Relaxed structures: Ga3Sc2AlPN5

Biaxial strain was applied to Ga3Sc2AlPN5 in the (11-20) plane. Positive strain is tensile. The atoms and the rest of the lattice relaxed, so that the only stress is the imposed one.

Ga3Sc2AlPN5 (P3), +1.5% biaxial strain in the (11-20) plane, relaxed in PBEsol (VASP):
12
Lattice="0 -5.4077 -0.0027 -5.1602 0.0015 2.9001 -0.0001 -0.0029 -5.8004" pbc="T T T"
Ga -3.168 -0.111 -3.973
N -3.231 -2.071 -3.853
N -0.109 -2.067 -3.683
Ga -0.035 -0.101 -3.583
N -1.718 -4.714 -2.913
Al -1.718 -2.746 -2.902
N -1.823 -2.068 -1.125
Ga -1.955 -0.108 -1.13
N -3.443 -4.911 -0.014
Sc -3.444 -2.774 -0.007
Sc -0.003 -2.113 -0.01
P -5.157 -4.778 2.877

Ga3Sc2AlPN5 (P3), +3% biaxial strain in the (11-20) plane, relaxed in PBEsol (VASP):
12
Lattice="0 -5.4876 -0.0054 -5.2365 0.0029 2.866 -0.0001 -0.0058 -5.7323" pbc="T T T"
Ga -3.21 -0.124 -3.923
N -3.276 -2.097 -3.8
N -0.11 -2.09 -3.626
Ga -0.034 -0.104 -3.536
N -1.741 -4.781 -2.892
Al -1.742 -2.787 -2.87
N -1.854 -2.091 -1.094
Ga -1.987 -0.118 -1.111
N -3.495 -4.98 -0.027
Sc -3.497 -2.824 -0.013
Sc -0.006 -2.144 -0.021
P -5.231 -4.854 2.821

Ga3Sc2AlPN5 (P3), +4.5% biaxial strain in the (11-20) plane, relaxed in PBEsol (VASP):
12
Lattice="0 -5.5675 -0.0074 -5.3128 0.0038 2.8332 0.0001 -0.0077 -5.6665" pbc="T T T"
Ga -3.254 -0.135 -3.875
N -3.32 -2.123 -3.749
N -0.111 -2.114 -3.572
Ga -0.033 -0.107 -3.491
N -1.766 -4.85 -2.87
Al -1.767 -2.826 -2.839
N -1.885 -2.115 -1.064
Ga -2.019 -0.126 -1.092
N -3.546 -5.05 -0.038
Sc -3.549 -2.873 -0.02
Sc -0.009 -2.172 -0.031
P -5.305 -4.932 2.769

Ga3Sc2AlPN5 (P3), +4.5% biaxial strain in the (11-20) plane, other dimensions held, relaxed in PBEsol (VASP):
12
Lattice="0 -5.5675 0 -5.3128 0 2.9353 0 0 -5.8705" pbc="T T T"
Ga -3.256 -0.12 -4.023
N -3.324 -2.121 -3.898
N -0.11 -2.117 -3.722
Ga -0.034 -0.106 -3.622
N -1.768 -4.854 -2.949
Al -1.769 -2.81 -2.936
N -1.88 -2.118 -1.126
Ga -2.018 -0.117 -1.142
N -3.544 -5.047 -0.015
Sc -3.544 -2.852 -0.008
Sc -0.007 -2.182 -0.012
P -5.308 -4.954 2.906
